Relaxed structures: CaCH2O3Cl

One point defect at a time was put into CaCH2O3Cl: C vacancy; Cl vacancy. The perfect cell has 32 atoms. Its lattice was held, and the atoms relaxed.

A neutral C vacancy in CaCH2O3Cl (C2/m), 32-atom cell, relaxed in PBEsol (VASP):
31
Lattice="4.5831 0 -5.1859 0 -7.2563 0 -5.1908 0 -5.2429" pbc="T T T"
Ca -0.99 -0.023 -8.441
O -1.818 -5.009 -7.855
O -1.705 -2.341 -7.87
O 2.03 -6.513 -7.754
C -2.853 -2.861 -7.832
O 0.949 -1.258 -7.825
O 0.704 -5.96 -7.676
Ca 0.182 -3.719 -7.221
Cl 2.681 -3.695 -6.015
Cl -2.25 -0.027 -5.844
H -0.966 -1.563 -5.503
H 3.858 -5.255 -5.401
H 3.88 -2.04 -5.415
O -5.163 -5.885 -5.268
H -1.104 -5.615 -5.309
O -0.197 -2.177 -5.302
O -5.138 -1.43 -5.251
O -0.346 -5.005 -5.076
H 0.558 -1.533 -5.142
H 0.429 -5.633 -4.991
H -4.401 -5.282 -5.033
H -4.383 -2.053 -5.042
Cl -3.139 -3.649 -4.591
Cl 1.719 -7.224 -4.535
Ca -0.687 -3.382 -3.308
O -1.367 -1.093 -2.67
O 1.106 -4.918 -2.563
C 2.266 -4.404 -2.587
O 1.232 -2.244 -2.558
C -2.554 -0.614 -2.626
Ca 0.574 -0.008 -1.943

A neutral Cl vacancy in CaCH2O3Cl (C2/m), 32-atom cell, spin-polarized, relaxed in PBEsol (VASP):
31
Lattice="4.5831 0 -5.1859 0 -7.2563 0 -5.1908 0 -5.2429" pbc="T T T"
Ca -0.883 0 -8.315
O -1.763 -4.966 -7.926
O -1.763 -2.29 -7.926
C 2.032 -6.522 -7.745
O 0.888 -5.905 -7.697
O 0.888 -1.351 -7.697
C 2.032 -0.734 -7.745
Ca 0.116 -3.628 -7.264
Cl -2.298 0 -5.872
Cl 2.541 -3.628 -5.779
H -1.034 -5.71 -5.376
H -1.034 -1.546 -5.376
H 3.808 -5.21 -5.335
H 3.808 -2.046 -5.335
O -0.363 -4.981 -5.232
O -0.363 -2.275 -5.232
O 4.543 -5.865 -5.148
O 4.543 -1.392 -5.148
H 0.473 -5.411 -4.959
H -4.456 -5.257 -4.998
H -4.456 -1.999 -4.998
H 0.473 -1.845 -4.959
Cl -3.255 -3.628 -4.653
Ca -0.815 -3.628 -3.204
O 1.171 -5.014 -2.81
O 1.171 -2.242 -2.81
C 2.291 -4.391 -2.731
C 2.291 -2.865 -2.731
O -1.409 -5.909 -2.636
O -1.409 -1.348 -2.636
Ca 0.356 0 -1.897
